Relaxed structures: W3MoO12

In W3MoO12, every W atom was replaced by Te or Re. Each began in the structure of W3MoO12, and the atoms and the lattice relaxed within its symmetry.

W3MoO12 (Pmmm), unstable to distortion according to a learned potential, relaxed in WC (SIESTA):
{"group": "Pmmm", "cell": {"a": 3.813, "b": 5.392, "c": 10.783}, "sites": [["Mo", "1g", 0, 0.5, 0.5], ["O", "1f", 0.5, 0.5, 0], ["O", "1h", 0.5, 0.5, 0.5], ["O", "2s", 0.5, 0, 0.2507], ["O", "4u", 0, 0.25, 0.1251], ["O", "4u", 0, 0.2502, 0.3752], ["W", "1e", 0, 0.5, 0], ["W", "2q", 0, 0, 0.2505]]}

Te3MoO12 (Pmmm), unstable to distortion according to a learned potential, relaxed in PBEsol (VASP):
{"group": "Pmmm", "cell": {"a": 3.797, "b": 5.368, "c": 10.734}, "sites": [["Mo", "1g", 0, 0.5, 0.5], ["O", "1f", 0.5, 0.5, 0], ["O", "1h", 0.5, 0.5, 0.5], ["O", "2s", 0.5, 0, 0.2576], ["O", "4u", 0, 0.2498, 0.1261], ["O", "4u", 0, 0.2511, 0.3765], ["Te", "1e", 0, 0.5, 0], ["Te", "2q", 0, 0, 0.2507]]}

Re3MoO12 (Pmmm), relaxed in PBEsol (VASP):
{"group": "Pmmm", "cell": {"a": 3.769, "b": 5.335, "c": 10.672}, "sites": [["Mo", "1g", 0, 0.5, 0.5], ["O", "1f", 0.5, 0.5, 0], ["O", "1h", 0.5, 0.5, 0.5], ["O", "2s", 0.5, 0, 0.2488], ["O", "4u", 0, 0.2481, 0.3735], ["O", "4u", 0, 0.2501, 0.1245], ["Re", "1e", 0, 0.5, 0], ["Re", "2q", 0, 0, 0.2505]]}

Re3MoO12 (Pmmm), relaxed in WC (SIESTA):
{"group": "Pmmm", "cell": {"a": 3.768, "b": 5.334, "c": 10.67}, "sites": [["Mo", "1g", 0, 0.5, 0.5], ["O", "1f", 0.5, 0.5, 0], ["O", "1h", 0.5, 0.5, 0.5], ["O", "2s", 0.5, 0, 0.2478], ["O", "4u", 0, 0.247, 0.3725], ["O", "4u", 0, 0.2502, 0.1241], ["Re", "1e", 0, 0.5, 0], ["Re", "2q", 0, 0, 0.2501]]}

Te3MoO12 (Pmmm), held on the lattice of W3MoO12, relaxed in r2SCAN (VASP):
{"group": "Pmmm", "cell": {"a": 3.804, "b": 5.381, "c": 10.758}, "sites": [["Mo", "1g", 0, 0.5, 0.5], ["O", "1f", 0.5, 0.5, 0], ["O", "1h", 0.5, 0.5, 0.5], ["O", "2s", 0.5, 0, 0.2538], ["O", "4u", 0, 0.2496, 0.3751], ["O", "4u", 0, 0.2508, 0.1254], ["Te", "1e", 0, 0.5, 0], ["Te", "2q", 0, 0, 0.2494]]}

Te3MoO12 (Pmmm), held on the lattice of W3MoO12, relaxed in PBEsol (VASP):
{"group": "Pmmm", "cell": {"a": 3.804, "b": 5.379, "c": 10.759}, "sites": [["Mo", "1g", 0, 0.5, 0.5], ["O", "1f", 0.5, 0.5, 0], ["O", "1h", 0.5, 0.5, 0.5], ["O", "2s", 0.5, 0, 0.2577], ["O", "4u", 0, 0.2497, 0.1261], ["O", "4u", 0, 0.2511, 0.3766], ["Te", "1e", 0, 0.5, 0], ["Te", "2q", 0, 0, 0.2507]]}
